Orthorhombic Sr4SeTe3 from first principles

Sr4SeTe3 was built from Ba4SeTe3 (Cmmm) by replacing Ba by Sr.

Structure relaxed by r2SCAN in the program VASP. Relaxed separately: the hybrid HSE06 (VASP) and PBEsol (VASP).

Computing times, on virtual CPUs of a shared AMD EPYC server
Method | k-points | One run
r2SCAN (VASP) | 3×3×6 | not given
r2SCAN (GPAW) | 3×3×6 | 4.2 min on 2 CPUs
PBEsol (VASP) | 3×3×6 | not given
HLE17 (VASP) | 3×3×6 | not given
LAK (VASP) | 3×3×6 | not given
HSEsol (VASP) | 2×2×3 | not given
HSE06 (VASP) | 2×2×3 | not given
One run is the wall time to compute the 8-atom cell from scratch, at fixed geometry with those k-points, plus any analysis of its bands, orbitals and charges, which differs between methods. Semilocal runs correct the energies, forces and stresses of HSEsol (VASP) and HSE06 (VASP) for a coarse k-mesh, and a single run's time leaves them out.

Spin-orbit coupling is left out of the properties listed below, though the crystal holds Te. The HSE06 k-mesh is coarse, which can put its gap about 0.05 eV off.

The crystal is orthorhombic (Cmmm). Its primitive cell in JSON:
{"lattice_angstrom": [[4.6752, -6.6068, 0.0], [4.6752, 6.6068, 0.0], [0.0, 0.0, 4.6694]], "species": ["Se", "Te", "Te", "Te", "Sr", "Sr", "Sr", "Sr"], "fractional": [[0.0, 0.0, 0.5], [0.5, 0.5, 0.5], [0.0, 0.5, 0.0], [0.5, 0.0, 0.0], [0.24, 0.24, 0.0], [0.76, 0.76, 0.0], [0.7554, 0.2446, 0.5], [0.2446, 0.7554, 0.5]]}

At 0 K, local-orbital AM05 in the program SIESTA finds no imaginary vibration at the zone centre.

Band gap (eV): r2SCAN gives 2.15, HSE06 gives 2.50, PBEsol gives 1.56
Formation energy (eV/atom): r2SCAN gives −2.107, HSE06 gives −2.011, PBEsol gives −1.802
Volume per atom (Å³): r2SCAN gives 36.06, HSE06 gives 35.87, PBEsol gives 34.59
Bulk modulus (GPa): r2SCAN gives 37, PBEsol gives 38
Harmonic-mean hole mass (m_e): r2SCAN gives 0.41, HSE06 gives 0.38, PBEsol gives 0.36
Shear modulus (GPa): r2SCAN gives 24, PBEsol gives 23

In r2SCAN the gap is direct; the valence edge is mainly Te p; the conduction edge is mainly Sr d.